Relaxed structures: Mo3S3Se2Te

One point defect at a time was put into Mo3S3Se2Te: S vacancy (site 2 of 3); Mo vacancy (next to 2 S, 2 Se and 2 Te); O interstitial. The perfect cell has 36 atoms. Its lattice was held, and the atoms relaxed.

Mo3S3Se2Te (P1), relaxed in r2SCAN+D3(BJ):
36
Lattice="6.5826 1.6376 6.5083 1.8866 6.5504 -6.514 -1.8866 6.5504 6.514" pbc="T T T"
Se 0.938 4.913 -1.734
Se 0.938 8.188 -1.734
S 3.785 6.551 -1.504
Mo 2.822 4.915 -0.032
Mo 5.689 6.548 -0.033
Mo 2.822 8.19 -0.032
S 6.612 8.186 1.48
Se 0.892 1.638 1.602
Se 0.892 4.913 1.602
Se 0.892 8.188 1.602
Se 0.892 11.463 1.602
Te 3.794 3.28 1.89
Te 3.794 6.555 1.89
Te 3.794 9.83 1.89
Se -0.948 4.913 4.78
Se -0.948 8.188 4.78
S 4.676 1.635 4.933
S 4.676 4.911 4.933
S 4.676 8.186 4.933
S 4.676 11.461 4.933
S 1.898 3.276 5.01
S 1.898 6.551 5.01
S 1.898 9.827 5.01
Mo 6.541 4.912 6.438
Mo 6.541 8.188 6.438
Mo 6.541 11.463 6.438
Mo 3.803 3.272 6.481
Mo 0.936 4.915 6.482
Mo 3.803 6.548 6.481
Mo 0.936 8.19 6.482
Mo 3.803 9.823 6.481
S 4.725 4.911 7.994
S 4.725 8.186 7.994
S 4.725 11.461 7.994
Te 1.907 6.555 8.404
Mo 4.655 8.188 12.952

Mo3S3Se2Te (started in P1), relaxed in rVV10 (doubtful: it relaxed to a cell whose proportions differ from the given one's by over 8%):
{"group": "Cm", "cell": {"a": 17.201, "b": 3.329, "c": 6.822, "beta": 106.3}, "sites": [["Mo", "2a", 0.1661, 0.5, 0.995], ["Mo", "2a", 0.3354, 0, 0.9956], ["Mo", "2a", 0.4962, 0.5, 0.9889], ["S", "2a", 0.1977, 0, 0.7675], ["S", "2a", 0.3603, 0.5, 0.756], ["S", "2a", 0.4159, 0.5, 0.2299], ["Se", "2a", 0.0254, 0.5, 0.73], ["Se", "2a", 0.0803, 0.5, 0.249], ["Te", "2a", 0.2566, 0, 0.2941]]}

A neutral S vacancy (site 2 of 3) in Mo3S3Se2Te (P1), 36-atom cell, relaxed in r2SCAN+D3(BJ):
35
Lattice="6.5826 1.6376 6.5083 1.8866 6.5504 -6.514 -1.8866 6.5504 6.514" pbc="T T T"
Se 0.942 4.902 -1.732
Se 0.961 8.206 -1.715
S 3.849 6.586 -1.485
Mo 8.359 8.186 -0.052
Mo 2.833 4.916 -0.038
Mo 5.711 6.577 0.013
Mo 2.864 8.192 -0.018
S 6.6 8.192 1.504
Se 0.886 1.611 1.595
Se 0.892 4.905 1.588
Se 0.898 8.19 1.59
Se 0.889 11.493 1.605
Te 3.797 3.255 1.868
Te 3.814 6.542 1.911
Te 3.81 9.842 1.906
Se -1.009 4.942 4.785
Se -1.027 8.149 4.774
S 4.675 4.849 4.938
S 4.686 8.191 4.916
S 4.682 11.527 4.946
S 1.951 3.246 5.021
S 1.894 6.542 4.986
S 1.891 9.828 4.992
Mo 6.529 4.887 6.437
Mo 6.545 8.187 6.426
Mo 6.534 11.49 6.448
Mo 3.818 3.25 6.52
Mo 0.934 4.915 6.471
Mo 3.803 6.543 6.457
Mo 0.923 8.178 6.453
Mo 3.803 9.832 6.462
S 4.711 4.909 7.996
S 4.722 8.186 7.97
S 4.712 11.466 8.004
Te 1.913 6.563 8.378

A neutral S vacancy (site 2 of 3) in Mo3S3Se2Te (P1), 36-atom cell, relaxed in rVV10 (doubtful: it relaxed to a cell whose proportions differ from the given one's by over 8%):
35
Lattice="6.6875 1.6644 6.5458 1.9132 6.6576 -6.5479 -1.9132 6.6576 6.5479" pbc="T T T"
Se 0.958 4.982 -1.767
Se 0.977 8.341 -1.75
S 3.911 6.695 -1.506
Mo 8.488 8.319 -0.051
Mo 2.879 4.997 -0.04
Mo 5.799 6.684 0.015
Mo 2.913 8.327 -0.022
S 6.701 8.326 1.527
Se 0.899 1.639 1.624
Se 0.904 4.985 1.615
Se 0.912 8.325 1.616
Se 0.901 11.68 1.634
Te 3.856 3.308 1.905
Te 3.869 6.649 1.948
Te 3.865 10.001 1.944
Se -1.022 5.024 4.784
Se -1.041 8.28 4.773
S 4.761 8.325 4.931
S 1.987 3.299 5.035
S 4.749 4.927 4.953
S 1.927 6.649 5.003
S 1.925 9.989 5.007
S 4.756 11.718 4.96
Mo 0.952 4.993 6.504
Mo 6.631 4.966 6.47
Mo 3.867 6.65 6.493
Mo 0.942 8.313 6.485
Mo 6.648 8.321 6.459
Mo 3.867 9.994 6.498
Mo 6.637 11.68 6.481
Mo 3.878 3.305 6.557
S 4.798 8.321 8.027
S 4.788 4.99 8.054
S 4.789 11.653 8.061
Te 1.946 6.671 8.449

A neutral Mo vacancy (next to 2 S, 2 Se and 2 Te) in Mo3S3Se2Te (P1), 36-atom cell, spin-polarized, relaxed in r2SCAN+D3(BJ):
35
Lattice="6.5826 1.6376 6.5083 1.8866 6.5504 -6.514 -1.8866 6.5504 6.514" pbc="T T T"
Se 0.969 4.854 -1.749
Se 0.979 8.203 -1.727
S 3.781 6.548 -1.462
Mo 2.86 4.846 -0.067
Mo 5.677 6.531 0.003
Mo 2.818 8.191 0.019
Se 0.87 1.638 1.534
S 6.578 8.186 1.508
Se 0.918 4.855 1.561
Se 0.887 8.179 1.616
Se 0.905 11.518 1.588
Te 3.827 3.119 1.878
Te 3.776 6.481 1.922
Te 3.764 9.895 1.927
Se -1.083 8.169 4.724
Se -0.942 4.959 4.784
S 4.627 4.882 4.92
S 4.721 8.187 4.899
S 4.715 11.504 4.934
S 4.595 1.628 4.966
S 1.876 3.282 5.05
S 1.898 6.608 5.063
S 1.933 9.766 5.078
Mo 6.475 1.666 6.42
Mo 6.491 4.869 6.402
Mo 3.836 6.55 6.444
Mo 6.584 8.171 6.415
Mo 3.767 3.285 6.516
Mo 0.951 4.98 6.459
Mo 3.881 9.843 6.451
Mo 6.569 11.482 6.45
S 4.704 4.934 8.002
S 4.781 8.181 7.954
S 4.754 11.455 8.013
Te 1.908 6.728 8.386

A neutral Mo vacancy (next to 2 S, 2 Se and 2 Te) in Mo3S3Se2Te (P1), 36-atom cell, spin-polarized, relaxed in rVV10 (doubtful: it relaxed to a cell whose proportions differ from the given one's by over 8%):
35
Lattice="6.6875 1.6644 6.5458 1.9132 6.6576 -6.5479 -1.9132 6.6576 6.5479" pbc="T T T"
Se 0.983 4.937 -1.786
Se 0.993 8.337 -1.766
S 3.841 6.659 -1.483
Mo 2.907 4.933 -0.07
Mo 5.766 6.639 0.004
Mo 2.862 8.325 0.015
S 6.68 8.319 1.533
Se 0.892 1.663 1.555
Se 0.929 4.938 1.586
Se 0.899 8.311 1.643
Se 0.918 11.701 1.618
Te 3.886 3.192 1.923
Te 3.831 6.594 1.959
Te 3.82 10.052 1.965
Se -1.079 8.304 4.726
Se -0.954 5.039 4.783
S 4.702 4.959 4.935
S 4.791 8.321 4.911
S 4.791 11.694 4.947
S 4.675 1.656 4.982
S 1.91 3.333 5.064
S 1.924 6.715 5.09
S 1.964 9.93 5.101
Mo 6.596 4.95 6.431
Mo 6.682 8.306 6.447
Mo 6.58 1.689 6.458
Mo 0.972 5.056 6.49
Mo 3.895 6.655 6.478
Mo 3.94 10.007 6.482
Mo 6.671 11.669 6.483
Mo 3.831 3.337 6.553
S 4.851 8.317 8.007
S 4.784 5.013 8.057
S 4.828 11.642 8.068
Te 1.943 6.818 8.466

A neutral O interstitial in Mo3S3Se2Te (P1), 36-atom cell, relaxed in r2SCAN+D3(BJ):
37
Lattice="6.5826 1.6376 6.5083 1.8866 6.5504 -6.514 -1.8866 6.5504 6.514" pbc="T T T"
Se 0.922 4.955 -1.705
Se 0.895 8.306 -1.68
S 3.754 6.619 -1.46
Mo 2.819 4.955 -0.017
Mo 8.311 8.191 -0.026
Mo 2.79 8.262 0.012
Mo 5.626 6.599 0.055
Se 0.848 1.642 1.641
Se 0.917 4.96 1.581
S 6.582 8.229 1.579
Se 0.834 8.274 1.638
Se 0.928 11.5 1.559
Te 3.747 3.309 1.936
Te 3.727 6.599 1.946
Te 3.773 9.875 1.967
Se -0.26 4.959 4.253
Se -0.992 8.16 4.84
S 4.572 1.705 5.012
S 4.669 4.952 5
S 4.672 8.238 4.985
S 1.864 9.841 5.047
S 4.544 11.483 5.001
S 1.96 3.286 5.073
S 1.978 6.639 5.068
O 6.657 13.138 5.175
Mo 6.535 4.941 6.481
Mo 1.054 4.962 6.494
Mo 0.911 8.205 6.522
Mo 6.533 8.253 6.474
Mo 3.752 9.847 6.542
Mo 6.406 11.539 6.481
Mo 3.792 3.32 6.58
Mo 3.829 6.611 6.555
S 4.744 4.97 8.072
S 4.737 8.243 8.059
S 4.665 11.485 8.072
Te 1.918 6.602 8.465

A neutral O interstitial in Mo3S3Se2Te (P1), 36-atom cell, relaxed in rVV10 (doubtful: it relaxed to a cell whose proportions differ from the given one's by over 8%):
37
Lattice="6.6875 1.6644 6.5458 1.9132 6.6576 -6.5479 -1.9132 6.6576 6.5479" pbc="T T T"
Se 0.939 5.036 -1.744
Se 0.909 8.448 -1.713
S 3.814 6.729 -1.481
Mo 2.87 5.036 -0.024
Mo 8.437 8.324 -0.016
Mo 2.835 8.397 0.012
Mo 5.713 6.708 0.059
Se 0.934 5.041 1.595
S 6.68 8.365 1.608
Se 0.945 11.689 1.597
Se 0.86 1.671 1.671
Se 0.846 8.407 1.668
Te 3.805 3.362 1.971
Te 3.784 6.707 1.982
Te 3.83 10.037 2.003
Se -0.265 5.042 4.238
Se -1.005 8.288 4.842
S 4.647 1.733 5.03
S 4.744 5.032 5.013
S 4.747 8.373 4.998
S 4.618 11.671 5.019
S 1.995 3.339 5.09
S 2.014 6.749 5.084
S 1.897 10 5.06
O 6.757 13.353 5.213
Mo 1.075 5.044 6.527
Mo 6.636 5.02 6.512
Mo 6.635 8.39 6.505
Mo 6.505 11.729 6.524
Mo 3.855 3.376 6.617
Mo 3.894 6.719 6.59
Mo 0.929 8.34 6.555
Mo 3.813 10.006 6.578
S 4.82 5.052 8.129
S 4.813 8.377 8.115
S 4.735 11.672 8.133
Te 1.952 6.71 8.534
